Relaxed structures: CoNi2S4

Hydrostatic pressure was applied to CoNi2S4. The atoms and the lattice relaxed at each pressure.

CoNi2S4 (Fd-3m), at 4 GPa, relaxed in PBEsol:
{"group": "Fd-3m", "origin": 2, "cell": {"a": 9.16}, "sites": [["Co", "8a", 0.125, 0.125, 0.125], ["Ni", "16d", 0, 0, 0.5], ["S", "32e", 0.0061, 0.0061, 0.7439]]}

CoNi2S4 (Fd-3m), at 4 GPa, relaxed in r2SCAN:
{"group": "Fd-3m", "origin": 2, "cell": {"a": 9.241}, "sites": [["Co", "8b", 0.125, 0.125, 0.625], ["Ni", "16c", 0, 0, 0], ["S", "32e", 0.0059, 0.0059, 0.2441]]}

CoNi2S4 (Fd-3m), at 8 GPa, relaxed in PBEsol:
{"group": "Fd-3m", "origin": 2, "cell": {"a": 9.089}, "sites": [["Co", "8a", 0.125, 0.125, 0.125], ["Ni", "16d", 0, 0, 0.5], ["S", "32e", 0.006, 0.006, 0.744]]}

CoNi2S4 (Fd-3m), at 8 GPa, relaxed in r2SCAN:
{"group": "Fd-3m", "origin": 2, "cell": {"a": 9.165}, "sites": [["Co", "8b", 0.125, 0.125, 0.625], ["Ni", "16c", 0, 0, 0], ["S", "32e", 0.0058, 0.0058, 0.2442]]}

CoNi2S4 (Fd-3m), at 12 GPa, relaxed in PBEsol:
{"group": "Fd-3m", "origin": 2, "cell": {"a": 9.026}, "sites": [["Co", "8a", 0.125, 0.125, 0.125], ["Ni", "16d", 0, 0, 0.5], ["S", "32e", 0.006, 0.006, 0.744]]}

CoNi2S4 (Fd-3m), at 12 GPa, relaxed in r2SCAN:
{"group": "Fd-3m", "origin": 2, "cell": {"a": 9.097}, "sites": [["Co", "8b", 0.125, 0.125, 0.625], ["Ni", "16c", 0, 0, 0], ["S", "32e", 0.0057, 0.0057, 0.2443]]}
